Relaxed structures: Nb6FeAs2

One point defect at a time was put into Nb6FeAs2: As vacancy; Nb vacancy (12-fold site). The perfect cell has 27 atoms. Its lattice was held, and the atoms relaxed.

Nb6FeAs2 (P31m), relaxed in r2SCAN:
{"group": "P31m", "cell": {"a": 7.077, "c": 3.429}, "sites": [["As", "2b", "1/3", "2/3", 0.4999], ["Fe", "1a", 0, 0, 0.0012], ["Nb", "3c", 0, 0.248, 0.5001], ["Nb", "3c", 0, 0.5869, 0.9996]]}

Nb6FeAs2 (P31m), relaxed in PBEsol:
{"group": "P31m", "cell": {"a": 7.034, "c": 3.393}, "sites": [["As", "2b", "1/3", "2/3", 0.4999], ["Fe", "1a", 0, 0, 0.0012], ["Nb", "3c", 0, 0.2487, 0.5001], ["Nb", "3c", 0, 0.5887, 0.9996]]}

A neutral As vacancy in Nb6FeAs2 (P31m), 27-atom cell, relaxed in r2SCAN:
{"group": "R3", "cell": {"a": 12.257, "c": 10.288}, "sites": [["As", "3a", 0, 0, 0.4885], ["As", "3a", 0, 0, 0.8435], ["As", "9b", 0.0008, 0.3324, 0.8333], ["Fe", "9b", 0.0014, 0.6674, 0.667], ["Nb", "9b", 0.057, 0.1908, 0.6664], ["Nb", "9b", 0.0589, 0.2026, 0.9982], ["Nb", "9b", 0.06, 0.2041, 0.3351], ["Nb", "9b", 0.1652, 0.7484, 0.5009], ["Nb", "9b", 0.1668, 0.7501, 0.1666], ["Nb", "9b", 0.1716, 0.7459, 0.8329]]}

A neutral As vacancy in Nb6FeAs2 (P31m), 27-atom cell, relaxed in PBEsol:
{"group": "R3", "cell": {"a": 12.182, "c": 10.179}, "sites": [["As", "3a", 0, 0, 0.1555], ["As", "3a", 0, 0, 0.5098], ["As", "9b", 0.0008, 0.3324, 0.4999], ["Fe", "9b", 0.0013, 0.6671, 0.3338], ["Nb", "9b", 0.0579, 0.1915, 0.3331], ["Nb", "9b", 0.0599, 0.2026, 0.6648], ["Nb", "9b", 0.0606, 0.204, 0.0016], ["Nb", "9b", 0.1657, 0.7486, 0.1677], ["Nb", "9b", 0.1673, 0.7503, 0.8333], ["Nb", "9b", 0.1723, 0.746, 0.4995]]}

A neutral Nb vacancy (12-fold site) in Nb6FeAs2 (P31m), 27-atom cell, relaxed in r2SCAN:
26
Lattice="3.5384 6.1287 -3.4295 3.5384 -6.1287 -3.4295 -7.0768 0 -3.4295" pbc="T T T"
Nb 0.883 -1.511 -8.589
Nb 0.883 1.511 -8.589
Nb -1.761 0 -8.543
Fe 6.998 0 -6.883
Nb -1.444 -2.548 -6.85
Fe -0.006 0 -6.844
Nb 2.93 0 -6.848
Nb -1.444 2.548 -6.85
As 0.083 -4.176 -5.151
Nb -1.777 0 -5.162
As 0.083 4.176 -5.151
As -3.55 -2.049 -5.144
As 3.536 -2.038 -5.137
Nb 0.866 -1.53 -5.137
Nb 0.866 1.53 -5.137
As -3.55 2.049 -5.144
As 3.536 2.038 -5.137
Nb -1.418 -2.552 -3.462
Nb -1.418 2.552 -3.462
Nb 2.079 -3.602 -3.405
Nb -4.153 0 -3.447
Fe -0.022 0 -3.422
Nb 2.895 0 -3.426
Nb 2.079 3.602 -3.405
Nb 0.832 -1.503 -1.714
Nb 0.832 1.503 -1.714

A neutral Nb vacancy (12-fold site) in Nb6FeAs2 (P31m), 27-atom cell, relaxed in PBEsol:
26
Lattice="3.5168 6.0912 -3.3929 3.5168 -6.0912 -3.3929 -7.0335 0 -3.3929" pbc="T T T"
Nb -1.753 0 -8.454
Nb -1.423 -2.525 -6.778
Fe 0.004 0 -6.774
Nb 2.903 0 -6.774
Nb -1.423 2.525 -6.778
Nb -2.636 -4.587 -5.112
As 0.083 -4.151 -5.097
As -3.522 -2.035 -5.092
As 3.512 -2.024 -5.081
Nb 0.859 -1.523 -5.074
Nb -1.765 0 -5.109
Nb 0.859 1.523 -5.074
As -3.522 2.035 -5.092
As 3.512 2.024 -5.081
As 0.083 4.151 -5.097
Nb -2.636 4.587 -5.112
Nb 2.067 -3.589 -3.368
Nb -1.409 -2.531 -3.426
Nb -4.13 0 -3.41
Fe -0.046 0 -3.36
Nb 2.861 0 -3.389
Nb -1.409 2.531 -3.426
Nb 2.067 3.589 -3.368
Nb 0.836 -1.504 -1.693
Nb 0.836 1.504 -1.693
Fe -0.09 0 -0.044
